Relaxed structures: CaAl2SnO6

Hydrostatic pressure was applied to CaAl2SnO6. The atoms and the lattice relaxed at each pressure.

CaAl2SnO6 (R32), at 5 GPa, relaxed in r2SCAN (VASP):
{"group": "R32", "cell": {"a": 5.165, "c": 12.634}, "sites": [["Al", "6c", 0, 0, 0.2548], ["Ca", "3a", 0, 0, 0], ["O", "9d", 0, 0.4292, 0], ["O", "9e", 0, 0.6096, 0.5], ["Sn", "3b", 0, 0, 0.5]]}

CaAl2SnO6 (R32), at 5 GPa, relaxed in PBEsol (GPAW):
{"group": "R32", "cell": {"a": 5.18, "c": 12.638}, "sites": [["Al", "6c", 0, 0, 0.2547], ["Ca", "3a", 0, 0, 0], ["O", "9d", 0, 0.4253, 0], ["O", "9e", 0, 0.6113, 0.5], ["Sn", "3b", 0, 0, 0.5]]}

CaAl2SnO6 (R32), at 10 GPa, relaxed in r2SCAN (VASP):
{"group": "R32", "cell": {"a": 5.133, "c": 12.504}, "sites": [["Al", "6c", 0, 0, 0.2542], ["Ca", "3a", 0, 0, 0], ["O", "9d", 0, 0.4294, 0], ["O", "9e", 0, 0.6083, 0.5], ["Sn", "3b", 0, 0, 0.5]]}

CaAl2SnO6 (R32), at 10 GPa, relaxed in PBEsol (GPAW):
{"group": "R32", "cell": {"a": 5.146, "c": 12.501}, "sites": [["Al", "6c", 0, 0, 0.2541], ["Ca", "3a", 0, 0, 0], ["O", "9d", 0, 0.4255, 0], ["O", "9e", 0, 0.61, 0.5], ["Sn", "3b", 0, 0, 0.5]]}

CaAl2SnO6 (R32), at 15 GPa, relaxed in r2SCAN (VASP):
{"group": "R32", "cell": {"a": 5.103, "c": 12.389}, "sites": [["Al", "6c", 0, 0, 0.2538], ["Ca", "3a", 0, 0, 0], ["O", "9d", 0, 0.4295, 0], ["O", "9e", 0, 0.6071, 0.5], ["Sn", "3b", 0, 0, 0.5]]}

CaAl2SnO6 (R32), at 15 GPa, relaxed in PBEsol (GPAW):
{"group": "R32", "cell": {"a": 5.116, "c": 12.379}, "sites": [["Al", "6c", 0, 0, 0.2537], ["Ca", "3a", 0, 0, 0], ["O", "9d", 0, 0.4256, 0], ["O", "9e", 0, 0.6089, 0.5], ["Sn", "3b", 0, 0, 0.5]]}
